Relaxed structures: ZrSHBr

In ZrSHBr, a fraction x of the Zr atoms was replaced by Ti. Every composition used one cell of 12 atoms with 3 of these sites, and the atoms and the lattice relaxed.

ZrSHBr (Cm), relaxed in HSE06+D3 (VASP):
{"group": "Cm", "cell": {"a": 6.117, "b": 3.531, "c": 6.992, "beta": 106.97}, "sites": [["Br", "2a", 0.2629, 0.5, 0.2885], ["H", "2a", 0.3395, 0, 0.0184], ["S", "2a", 0.0889, 0.5, 0.7669], ["Zr", "2a", 0.4998, 0.5, 0.9994]]}

ZrSHBr (started in Cm), relaxed in rVV10 (our DFT code):
{"group": "R3m", "cell": {"a": 3.587, "c": 19.805}, "sites": [["Br", "3a", 0, 0, 0.2339], ["H", "3a", 0, 0, 0.6605], ["S", "3a", 0, 0, 0.4139], ["Zr", "3a", 0, 0, 0.0006]]}

ZrSHBr (started in Cm), relaxed in r2SCAN+D3(BJ) (our DFT code):
{"group": "R3m", "cell": {"a": 3.546, "c": 19.787}, "sites": [["Br", "3a", 0, 0, 0.7647], ["H", "3a", 0, 0, 0.3394], ["S", "3a", 0, 0, 0.5873], ["Zr", "3a", 0, 0, 0.9997]]}

ZrSHBr (started in Cm), relaxed in LDA (GPAW):
{"group": "R3m", "cell": {"a": 3.487, "c": 19.117}, "sites": [["Br", "3a", 0, 0, 0.2335], ["H", "3a", 0, 0, 0.661], ["S", "3a", 0, 0, 0.4148], ["Zr", "3a", 0, 0, 0.9996]]}

Zr2TiS3H3Br3 (Cm), relaxed in rVV10 (our DFT code):
{"group": "Cm", "cell": {"a": 6.095, "b": 10.558, "c": 6.892, "beta": 107.11}, "sites": [["Br", "2a", 0.2296, 0, 0.7039], ["Br", "4b", 0.2371, 0.3359, 0.7031], ["H", "2a", 0.1746, 0.5, 0.9832], ["H", "4b", 0.1543, 0.16, 0.983], ["S", "2a", 0.4021, 0, 0.2394], ["S", "4b", 0.4183, 0.3386, 0.2393], ["Ti", "2a", 0.0009, 0, 0.0024], ["Zr", "4b", 0.0001, 0.3333, 0.0002]]}

Zr2TiS3H3Br3 (Cm), relaxed in LDA (GPAW):
{"group": "Cm", "cell": {"a": 5.923, "b": 10.259, "c": 6.643, "beta": 107.22}, "sites": [["Br", "2a", 0.2283, 0, 0.7024], ["Br", "4b", 0.2373, 0.3364, 0.7017], ["H", "2a", 0.176, 0.5, 0.9853], ["H", "4b", 0.1546, 0.1596, 0.9851], ["S", "2a", 0.4019, 0, 0.2422], ["S", "4b", 0.4195, 0.339, 0.242], ["Ti", "2a", 0.499, 0.5, 0.9969], ["Zr", "4b", 0.4993, 0.1667, 0.9979]]}

ZrTi2S3H3Br3 (Cm), relaxed in rVV10 (our DFT code):
{"group": "Cm", "cell": {"a": 5.975, "b": 10.349, "c": 6.856, "beta": 106.84}, "sites": [["Br", "2a", 0.0744, 0.5, 0.705], ["Br", "4b", 0.0659, 0.1696, 0.7059], ["H", "2a", 0.4821, 0.5, 0.9845], ["H", "4b", 0.0013, 0.327, 0.9848], ["S", "2a", 0.2573, 0.5, 0.2366], ["S", "4b", 0.2393, 0.1725, 0.2367], ["Ti", "4b", 0.3335, 0.3333, 0.0003], ["Zr", "2a", 0.3329, 0, 0.9987]]}

ZrTi2S3H3Br3 (Cm), relaxed in r2SCAN+D3(BJ) (our DFT code):
{"group": "Cm", "cell": {"a": 5.898, "b": 10.216, "c": 6.823, "beta": 106.7}, "sites": [["Br", "2a", 0.0758, 0.5, 0.7086], ["Br", "4b", 0.0669, 0.1698, 0.7095], ["H", "2a", 0.4825, 0.5, 0.9849], ["H", "4b", 0.0013, 0.3271, 0.9852], ["S", "2a", 0.2568, 0.5, 0.2335], ["S", "4b", 0.2381, 0.1728, 0.2336], ["Ti", "4b", 0.3332, 0.3333, 0.9995], ["Zr", "2a", 0.3325, 0, 0.9975]]}

ZrTi2S3H3Br3 (Cm), relaxed in LDA (GPAW):
{"group": "Cm", "cell": {"a": 5.804, "b": 10.053, "c": 6.603, "beta": 106.96}, "sites": [["Br", "2a", 0.0748, 0.5, 0.7033], ["Br", "4b", 0.065, 0.17, 0.704], ["H", "2a", 0.4822, 0.5, 0.987], ["H", "4b", 0.0026, 0.3266, 0.9874], ["S", "2a", 0.2589, 0.5, 0.2394], ["S", "4b", 0.2397, 0.1728, 0.2395], ["Ti", "4b", 0.332, 0.3333, 0.9958], ["Zr", "2a", 0.3323, 0, 0.9969]]}

TiSHBr (R3m), relaxed in HSE06+D3 (VASP):
{"group": "R3m", "cell": {"a": 3.308, "c": 19.767}, "sites": [["Br", "3a", 0, 0, 0.2391], ["H", "3a", 0, 0, 0.6622], ["S", "3a", 0, 0, 0.4086], ["Ti", "3a", 0, 0, 0.999]]}

TiSHBr (R3m), relaxed in LDA (GPAW):
{"group": "R3m", "cell": {"a": 3.28, "c": 18.824}, "sites": [["Br", "3a", 0, 0, 0.2352], ["H", "3a", 0, 0, 0.6632], ["S", "3a", 0, 0, 0.4123], ["Ti", "3a", 0, 0, 0.9982]]}
